Crystal record: CaMgC2Se6 (R-3)

CaMgC2Se6 was derived from CaMgC2O6 (R-3) by replacing O by Se.

We optimised the atoms and lattice with plane-wave r2SCAN in VASP, keeping the symmetry. We then ran the hybrid HSE06@PBE (GPAW) on the result. For comparison we relaxed it with PBEsol (VASP) and the machine-learned potential SevenNet-0.

Computing times, on virtual CPUs of a shared server
Method | k-points | One run
r2SCAN (VASP) | 5×5×5 | not given
r2SCAN (GPAW) | 5×5×5 | 13 min on 8 CPUs
PBEsol (VASP) | 5×5×5 | not given
rSCAN (VASP) | 5×5×5 | not given
HSE06@PBE (GPAW) | 3×3×3 | 3.9 min on 4 CPUs
SevenNet-0 | n/a | under 1 s on 1 CPU
One run is the wall time to compute the 10-atom cell from scratch, at fixed geometry with those k-points, plus any analysis of its bands, orbitals and charges, which differs between methods.

A machine-learned potential finds that this structure, once disturbed, distorts and gains at least 7 meV per atom. The formation energy's elemental references include diamond-cubic C.

{"space_group": "R-3 (No. 148, hexagonal axes)", "abc_angstrom": [6.347, 6.347, 20.66], "angles": [90, 90, 120], "sites": [["C", "6c", 0, 0, 0.2443], ["Se", "18f", 0.3862, 0.0306, 0.0874], ["Mg", "3b", 0, 0, 0.5], ["Ca", "3a", 0, 0, 0]]}

Ca has 6 Se at 2.97 Å; Mg has 6 Se at 2.71 Å.

At 0 K, PBEsol finds it unstable, with imaginary vibration at the zone centre (down to 43i cm⁻¹).

Band gap (eV): r2SCAN gives 0.99, HSE06@PBE gives 1.53, PBEsol gives 0.67
Formation energy (eV/atom): r2SCAN gives −0.318, PBEsol gives −0.172, SevenNet-0 gives −0.230
Volume per atom (Å³): r2SCAN gives 24.03, PBEsol gives 23.39, SevenNet-0 gives 24.34
Bulk modulus (GPa): PBEsol gives 39, SevenNet-0 gives 35
Harmonic-mean electron mass (m_e): r2SCAN gives 0.678, PBEsol gives 0.567
Harmonic-mean hole mass (m_e): r2SCAN gives 0.58, PBEsol gives 0.51
Shear modulus (GPa): PBEsol gives 16, SevenNet-0 gives 10

In r2SCAN the gap is indirect; the valence edge is mainly Se p; the conduction edge is mainly C p and Se p.